Relaxed structures: Ta2VMoC2

In Ta2VMoC2, every Mo atom was replaced by Ti, Nb or W. Each began in the structure of Ta2VMoC2, and the atoms and the lattice relaxed within its symmetry.

Ta2VMoC2 (P3m1), relaxed in revPBE (GPAW):
{"group": "P3m1", "cell": {"a": 3.078, "c": 9.552}, "sites": [["C", "1c", "2/3", "1/3", 0.5059], ["C", "1c", "2/3", "1/3", 0.998], ["Mo", "1b", "1/3", "2/3", 0.3821], ["Ta", "1a", 0, 0, 0.1313], ["Ta", "1b", "1/3", "2/3", 0.8649], ["V", "1a", 0, 0, 0.6179]]}

Ta2VTiC2 (P3m1), relaxed in revPBE (GPAW):
{"group": "P3m1", "cell": {"a": 3.069, "c": 9.726}, "sites": [["C", "1c", "2/3", "1/3", 0.5087], ["C", "1c", "2/3", "1/3", 0.9955], ["Ta", "1a", 0, 0, 0.1278], ["Ta", "1b", "1/3", "2/3", 0.8642], ["Ti", "1b", "1/3", "2/3", 0.3832], ["V", "1a", 0, 0, 0.6205]]}

Ta2VTiC2 (P3m1), relaxed in r2SCAN (our DFT code):
{"group": "P3m1", "cell": {"a": 3.042, "c": 9.643}, "sites": [["C", "1c", "2/3", "1/3", 0.5099], ["C", "1c", "2/3", "1/3", 0.9953], ["Ta", "1a", 0, 0, 0.1285], ["Ta", "1b", "1/3", "2/3", 0.8637], ["Ti", "1b", "1/3", "2/3", 0.3821], ["V", "1a", 0, 0, 0.6206]]}

Ta2VNbC2 (P3m1), relaxed in PBEsol (our DFT code):
{"group": "P3m1", "cell": {"a": 3.054, "c": 9.625}, "sites": [["C", "1c", "2/3", "1/3", 0.5132], ["C", "1c", "2/3", "1/3", 0.9944], ["Nb", "1b", "1/3", "2/3", 0.3809], ["Ta", "1a", 0, 0, 0.1252], ["Ta", "1b", "1/3", "2/3", 0.8636], ["V", "1a", 0, 0, 0.6227]]}

Ta2VNbC2 (P3m1), relaxed in revPBE (GPAW):
{"group": "P3m1", "cell": {"a": 3.096, "c": 9.741}, "sites": [["C", "1c", "2/3", "1/3", 0.5116], ["C", "1c", "2/3", "1/3", 0.9948], ["Nb", "1b", "1/3", "2/3", 0.3812], ["Ta", "1a", 0, 0, 0.1256], ["Ta", "1b", "1/3", "2/3", 0.8643], ["V", "1a", 0, 0, 0.6225]]}

Ta2VNbC2 (P3m1), relaxed in r2SCAN (our DFT code):
{"group": "P3m1", "cell": {"a": 3.07, "c": 9.681}, "sites": [["C", "1c", "2/3", "1/3", 0.5134], ["C", "1c", "2/3", "1/3", 0.9944], ["Nb", "1b", "1/3", "2/3", 0.3802], ["Ta", "1a", 0, 0, 0.1251], ["Ta", "1b", "1/3", "2/3", 0.8638], ["V", "1a", 0, 0, 0.6231]]}

Ta2VWC2 (P3m1), relaxed in revPBE (GPAW):
{"group": "P3m1", "cell": {"a": 3.077, "c": 9.562}, "sites": [["C", "1c", "2/3", "1/3", 0.5061], ["C", "1c", "2/3", "1/3", 0.9981], ["Ta", "1a", 0, 0, 0.1311], ["Ta", "1b", "1/3", "2/3", 0.8651], ["V", "1a", 0, 0, 0.6185], ["W", "1b", "1/3", "2/3", 0.3811]]}

Ta2VWC2 (P3m1), relaxed in r2SCAN (our DFT code):
{"group": "P3m1", "cell": {"a": 3.05, "c": 9.481}, "sites": [["C", "1c", "2/3", "1/3", 0.5071], ["C", "1c", "2/3", "1/3", 0.9979], ["Ta", "1a", 0, 0, 0.1312], ["Ta", "1b", "1/3", "2/3", 0.8644], ["V", "1a", 0, 0, 0.6188], ["W", "1b", "1/3", "2/3", 0.3807]]}
